Crystal record: SrCa3Cd4P6 (Cm)

This crystal was built from Sr2Zn2P3 (C2/m) by replacing Zn by Cd, then replacing 75% of the Sr by Ca in an ordered pattern.

How was it computed?
HSE06: hybrid DFT (VASP), gave the structure
r2SCAN: meta-GGA DFT (VASP), relaxed for itself
PET-OMAD-S: machine-learned potential, relaxed for itself

Computing times, on virtual CPUs of a shared Intel Xeon server
Method | k-points | One run
HSE06 (VASP) | 3×3×3 | 13 min on 16 CPUs
r2SCAN (VASP) | 6×6×6 | 3.3 min on 12 CPUs
PET-OMAD-S | n/a | under 1 s on 1 CPU
One run is the wall time to compute the 14-atom cell from scratch, at fixed geometry with those k-points, plus any analysis of its bands, orbitals and charges, which differs between methods. Semilocal runs correct the energies, forces and stresses of HSE06 (VASP) for a coarse k-mesh, and a single run's time leaves them out.

The formation energy's elemental references include orthorhombic P. The HSE06 k-mesh is coarse, which can put its gap about 0.1 eV off.

Where are the atoms?
The crystal is monoclinic (Cm). Its primitive cell in extended XYZ format, in Å:
14
Lattice="0 -4.292 0 -7.8894 2.146 0.0809 -0.9099 2.146 -9.4738" pbc="T T T"
P -5.645 -2.146 -0.188
P -3.194 2.146 -9.218
P -0.346 -2.146 -2.946
P -8.505 2.146 -6.421
P -4.778 0 -5.778
P -3.944 0 -3.668
Cd -8.445 0 -7.884
Cd -0.405 0 -1.5
Cd -2.956 0 -7.719
Cd -5.839 0 -1.673
Ca -2.322 -2.146 -5.082
Ca -3.073 -2.146 -1.608
Ca -5.723 2.146 -7.794
Sr -6.419 2.146 -4.269

What does the calculation predict?
Band gap (eV): HSE06 gives 1.30, r2SCAN gives 0.90
Formation energy (eV/atom): HSE06 gives −0.777, r2SCAN gives −0.850, PET-OMAD-S gives −0.737
Volume per atom (Å³): HSE06 gives 22.94, r2SCAN gives 22.92, PET-OMAD-S gives 22.01
Bulk modulus (GPa): PET-OMAD-S gives 56

Local-orbital PBEsol+D3(BJ) in the program SIESTA disagrees on the band gap, giving 0.51 eV. PBEsol in the program VASP disagrees on the band gap, giving 0.56 eV.

What is known of its stability?
At 0 K, PET-OMAD-S finds no imaginary vibration in a supercell of 28 atoms.